Relaxed structures: Ti15PtC10

A second Pt atom was put on Ti sites at different distances from the first, in Pt-doped Ti8C5. All runs used one cell of 26 atoms, in which the atoms and the lattice relaxed.

Ti15PtC10 (R3m), relaxed in r2SCAN:
{"group": "R3m", "cell": {"a": 6.103, "c": 29.53}, "sites": [["C", "3a", 0, 0, 0.2512], ["C", "3a", 0, 0, 0.5011], ["C", "3a", 0, 0, 0.7497], ["C", "3a", 0, 0, 0.9996], ["C", "9b", 0.0032, 0.5016, 0.2499], ["C", "9b", 0.1673, 0.3346, 0.0838], ["Pt", "3a", 0, 0, 0.8718], ["Ti", "3a", 0, 0, 0.1211], ["Ti", "3a", 0, 0, 0.3786], ["Ti", "3a", 0, 0, 0.6225], ["Ti", "9b", 0.0047, 0.5023, 0.1243], ["Ti", "9b", 0.0114, 0.5057, 0.6226], ["Ti", "9b", 0.1695, 0.339, 0.2102], ["Ti", "9b", 0.1708, 0.3415, 0.7108]]}

Ti15PtC10 (R3m), relaxed in PBEsol:
{"group": "R3m", "cell": {"a": 6.057, "c": 29.288}, "sites": [["C", "3a", 0, 0, 0.0004], ["C", "3a", 0, 0, 0.2503], ["C", "3a", 0, 0, 0.499], ["C", "3a", 0, 0, 0.7489], ["C", "9b", 0.0013, 0.5006, 0.2495], ["C", "9b", 0.1682, 0.3364, 0.0836], ["Pt", "3a", 0, 0, 0.1274], ["Ti", "3a", 0, 0, 0.3775], ["Ti", "3a", 0, 0, 0.6218], ["Ti", "3a", 0, 0, 0.8785], ["Ti", "9b", 0.0051, 0.5026, 0.1233], ["Ti", "9b", 0.0081, 0.504, 0.6226], ["Ti", "9b", 0.1689, 0.3379, 0.209], ["Ti", "9b", 0.1719, 0.3438, 0.7106]]}

Ti7PtC5 (Cm), close pair, relaxed in r2SCAN:
{"group": "Cm", "cell": {"a": 10.519, "b": 6.069, "c": 10.436, "beta": 108.95}, "sites": [["C", "2a", 0.2431, 0.5, 0.7511], ["C", "2a", 0.2518, 0, 0.7508], ["C", "2a", 0.2533, 0, 0.2488], ["C", "2a", 0.2536, 0.5, 0.2504], ["C", "2a", 0.4993, 0.5, 0.0011], ["C", "2a", 0.5, 0, 0.5024], ["C", "4b", 0.0039, 0.2515, 0.2505], ["C", "4b", 0.4953, 0.2447, 0.7483], ["Pt", "2a", 0.1345, 0, 0.8844], ["Pt", "2a", 0.3646, 0.5, 0.616], ["Ti", "2a", 0.1171, 0.5, 0.869], ["Ti", "2a", 0.1235, 0.5, 0.3718], ["Ti", "2a", 0.1244, 0, 0.3634], ["Ti", "2a", 0.3736, 0, 0.6279], ["Ti", "2a", 0.381, 0, 0.1331], ["Ti", "2a", 0.3867, 0.5, 0.1335], ["Ti", "4b", 0.119, 0.2539, 0.6311], ["Ti", "4b", 0.1302, 0.2444, 0.13], ["Ti", "4b", 0.3715, 0.2597, 0.867], ["Ti", "4b", 0.3768, 0.2463, 0.3712]]}

Ti7PtC5 (Cm), close pair, relaxed in PBEsol:
{"group": "Cm", "cell": {"a": 10.444, "b": 6.017, "c": 10.349, "beta": 108.92}, "sites": [["C", "2a", 0.2431, 0.5, 0.7504], ["C", "2a", 0.252, 0, 0.7505], ["C", "2a", 0.2533, 0.5, 0.2498], ["C", "2a", 0.2534, 0, 0.2491], ["C", "2a", 0.4997, 0.5, 0.0015], ["C", "2a", 0.5, 0, 0.5022], ["C", "4b", 0.0038, 0.2514, 0.2505], ["C", "4b", 0.4955, 0.2474, 0.7484], ["Pt", "2a", 0.1329, 0, 0.8826], ["Pt", "2a", 0.3649, 0.5, 0.617], ["Ti", "2a", 0.1172, 0.5, 0.8695], ["Ti", "2a", 0.1236, 0.5, 0.3719], ["Ti", "2a", 0.1246, 0, 0.3645], ["Ti", "2a", 0.3742, 0, 0.6281], ["Ti", "2a", 0.3807, 0, 0.1323], ["Ti", "2a", 0.3868, 0.5, 0.1333], ["Ti", "4b", 0.1195, 0.2537, 0.6306], ["Ti", "4b", 0.1301, 0.2444, 0.1298], ["Ti", "4b", 0.3712, 0.2592, 0.8679], ["Ti", "4b", 0.3768, 0.2466, 0.3714]]}

Ti7PtC5 (R-3m), middle pair, relaxed in r2SCAN:
{"group": "R-3m", "cell": {"a": 6.083, "c": 29.503}, "sites": [["C", "3a", 0, 0, 0], ["C", "3b", 0, 0, 0.5], ["C", "6c", 0, 0, 0.2514], ["C", "9d", 0, 0.5, 0.5], ["C", "9e", 0, 0.5, 0], ["Pt", "6c", 0, 0, 0.384], ["Ti", "6c", 0, 0, 0.1296], ["Ti", "18h", 0.0035, 0.5018, 0.8741], ["Ti", "18h", 0.0106, 0.5053, 0.3723]]}

Ti7PtC5 (R-3m), middle pair, relaxed in PBEsol:
{"group": "R-3m", "cell": {"a": 6.036, "c": 29.229}, "sites": [["C", "3a", 0, 0, 0], ["C", "3b", 0, 0, 0.5], ["C", "6c", 0, 0, 0.2513], ["C", "9d", 0, 0.5, 0.5], ["C", "9e", 0, 0.5, 0], ["Pt", "6c", 0, 0, 0.3825], ["Ti", "6c", 0, 0, 0.1292], ["Ti", "18h", 0.0035, 0.5017, 0.8741], ["Ti", "18h", 0.0093, 0.5047, 0.3725]]}

Ti7PtC5 (Cm), far pair, relaxed in r2SCAN:
{"group": "Cm", "cell": {"a": 10.463, "b": 6.125, "c": 10.385, "beta": 108.79}, "sites": [["C", "2a", 0.002, 0.5, 0.5028], ["C", "2a", 0.2462, 0.5, 0.751], ["C", "2a", 0.2482, 0, 0.7514], ["C", "2a", 0.2517, 0.5, 0.2535], ["C", "2a", 0.253, 0, 0.2503], ["C", "2a", 0.4987, 0.5, 0.995], ["C", "4b", 0.0046, 0.2544, 0.2499], ["C", "4b", 0.499, 0.2458, 0.7523], ["Pt", "2a", 0.3667, 0.5, 0.1147], ["Pt", "2a", 0.3716, 0.5, 0.6183], ["Ti", "2a", 0.1095, 0, 0.8654], ["Ti", "2a", 0.1162, 0, 0.3589], ["Ti", "2a", 0.1256, 0.5, 0.8725], ["Ti", "2a", 0.1271, 0.5, 0.3753], ["Ti", "2a", 0.3793, 0, 0.6331], ["Ti", "2a", 0.3829, 0, 0.1329], ["Ti", "4b", 0.1249, 0.2555, 0.6313], ["Ti", "4b", 0.1329, 0.2458, 0.133], ["Ti", "4b", 0.3702, 0.2561, 0.8721], ["Ti", "4b", 0.3791, 0.2437, 0.3739]]}

Ti7PtC5 (Cm), far pair, relaxed in PBEsol:
{"group": "Cm", "cell": {"a": 10.387, "b": 6.074, "c": 10.302, "beta": 108.82}, "sites": [["C", "2a", 0.0008, 0, 0.0046], ["C", "2a", 0.247, 0.5, 0.7492], ["C", "2a", 0.2486, 0, 0.7466], ["C", "2a", 0.2516, 0.5, 0.2476], ["C", "2a", 0.2534, 0, 0.2494], ["C", "2a", 0.498, 0, 0.4975], ["C", "4b", 0.0012, 0.2539, 0.2485], ["C", "4b", 0.4962, 0.2456, 0.7504], ["Pt", "2a", 0.1272, 0, 0.3798], ["Pt", "2a", 0.1308, 0, 0.8828], ["Ti", "2a", 0.1184, 0.5, 0.8685], ["Ti", "2a", 0.1213, 0.5, 0.3678], ["Ti", "2a", 0.3735, 0, 0.6255], ["Ti", "2a", 0.3752, 0, 0.128], ["Ti", "2a", 0.3835, 0.5, 0.6398], ["Ti", "2a", 0.3896, 0.5, 0.134], ["Ti", "4b", 0.1216, 0.2563, 0.6261], ["Ti", "4b", 0.1293, 0.2442, 0.1276], ["Ti", "4b", 0.3674, 0.2544, 0.8677], ["Ti", "4b", 0.3748, 0.245, 0.3692]]}
